Computed properties of Mn4PdAl5 (P4/mmm)

This crystal was derived from Fe4NiAl5 (P4/mmm) by replacing Ni by Pd, then replacing Fe by Mn.

VASP relaxed the cell in PBEsol, with PBE PAW potentials (Al, Mn_pv, Pd), a 500 eV cutoff, Gaussian smearing of 0.1 eV. That geometry also served for MVS (VASP). A copy was also relaxed with the machine-learned potential PET-OMat-S.

Computing times, on virtual CPUs of a shared Intel Xeon server
Method | k-points | One run
PBEsol (VASP) | 12×12×3 | not given
MVS (VASP) | 12×12×3 | not given
SCAN (GPAW) | 12×12×3 | 15 min on 8 CPUs
PET-OMat-S | n/a | under 1 s on 1 CPU
PBEsol+DMFT (w2dynamics) | 12×12×2 | not given
One run is the wall time to compute the 10-atom cell from scratch, at fixed geometry with those k-points, plus any analysis of its bands, orbitals and charges, which differs between methods. DMFT's k-points and times are for primitive cells, which can have fewer atoms, and one run covers its bands and all the iterations of its loop.

The formation energy's elemental references include antiferromagnetic fcc Mn. The anisotropy is the energy with the spins across an axis, as a mean over such directions, less that with them along it. Here that axis is the crystal's main axis of symmetry. It is the spin-orbit part alone, with no dipolar or shape energy, for a perfectly ordered crystal at 0 K, from the magnetic force theorem on a finer k-mesh than the one listed (in the first method, 23×23×4). In tests on 17 metals, PBEsol gave the measured sign for 16, but came within a factor of two for only 10. MVS is the meta-GGA “made very simple”, a forerunner of SCAN. The spins were started parallel, and another order may lie lower.

Property | PBEsol | PET-OMat-S | MVS
Formation energy (eV/atom) | −0.372 | −0.408 | n/a
Spin moment per atom (μB) | 0.86 | n/a | 1.15
Volume per atom (Å³) | 12.95 | 13.51 | n/a
Magnetocrystalline anisotropy (positive for an easy axis), in meV/atom | 0.130 | n/a | n/a

It has no band gap in PBEsol, and the states at the Fermi level are mainly Mn d. Dynamical mean-field theory (PBEsol+DMFT in w2dynamics; U = 6 eV and J = 0.76 eV on Mn d) describes the paramagnet at 600 K. Such results depend on U and J. The paramagnet is a bad metal, in which d electrons of Mn scatter too strongly to form quasiparticles, so it has no mass enhancement. It has unscreened d moments of up to 2.2 μB.

At 0 K, PET-OMat-S finds no imaginary vibration in a supercell of 40 atoms.

The crystal is tetragonal (P4/mmm). Its primitive cell in POSCAR format:
Mn4PdAl5
1.0
2.7737 0 0
0 2.7737 0
0 0 16.8387
Al Mn Pd
5 4 1
Direct
0.5 0.5 0.5
0.5 0.5 0.1061
0.5 0.5 0.8939
0.5 0.5 0.303
0.5 0.5 0.697
0 0 0.2042
0 0 0.7958
0 0 0.4013
0 0 0.5987
0 0 0